SrMg2Si2 (I4/mmm)

SrMg2Si2 was derived from BaMg2Si2 (I4/mmm) by replacing Ba by Sr.

Our DFT code relaxed the cell in r2SCAN, with our DFT code's soft PAW datasets, plane waves to 500 eV, Gaussian smearing of 0.1 eV. A copy was also relaxed with PBEsol (our DFT code).

Computing times, on virtual CPUs of a shared AMD EPYC server
Method | k-points | One run
r2SCAN (our DFT code) | 8×8×8 | 25 s on 1 CPU
PBEsol (our DFT code) | 8×8×8 | 16 s on 1 CPU
MS2 (GPAW) | 8×8×8 | not given
SCAN+rVV10 (VASP) | 8×8×8 | not given
HSE06 (our DFT code) | 7×7×7 | 32 s on 4 CPUs
HISS+SOC (our DFT code) | 7×7×7 | 84 s on 12 CPUs
One run is the wall time to compute the 5-atom cell from scratch, at fixed geometry with those k-points, plus any analysis of its bands, orbitals and charges, which differs between methods.

The plasma energy is the unscreened one, from the bands' slopes on the Fermi surface, which was sampled on a fine grid of its own, and not on the k-mesh. It is not the plasmon's energy, which is shifted by transitions between bands. Among metals that have been measured, Drude fits to optical data mostly come within 10% of such values for simple and noble metals. They are up to about 40% lower for transition metals and their compounds, and lower still for strongly correlated ones. The mean over directions is a root mean square. The resistivity is only the part that phonons cause in a perfect, ordered crystal, by the Boltzmann equation with harmonic phonons and no thermal expansion. In tests, half of 74 compounds measured 1.1 to 2 times r2SCAN's value, or 1.2 to 2.1 times PBEsol's, in part from their defects. A quarter measured more, carbides often several times as much, and a few about a third less than was computed. The mean over directions is the inverse of the mean conductivity, and is near a polycrystal's value.

The crystal is tetragonal (I4/mmm). Its primitive cell in POSCAR format:
SrMg2Si2
1.0
0 -4.4954 0
-4.4954 0 0
2.2477 -2.2477 -5.5799
Mg Si Sr
2 2 1
Direct
0.75 0.75 0.5
0.25 0.25 0.5
0.3906 0.6094 0.2189
0.6094 0.3906 0.7811
0 0 0

Property | r2SCAN | PBEsol
Formation energy (eV/atom) | −0.384 | −0.359
Volume per atom (Å³) | 22.55 | 22.10
Resistivity from phonons at 300 K (mean over directions), in μΩ cm | 45.0 | 35.2
Drude plasma energy (mean over directions), in eV | 2.57 | 3.18

It has no band gap in r2SCAN. It has none in HSE06 or HISS+SOC either.

At 0 K, r2SCAN finds no imaginary vibration in a supercell of 135 atoms.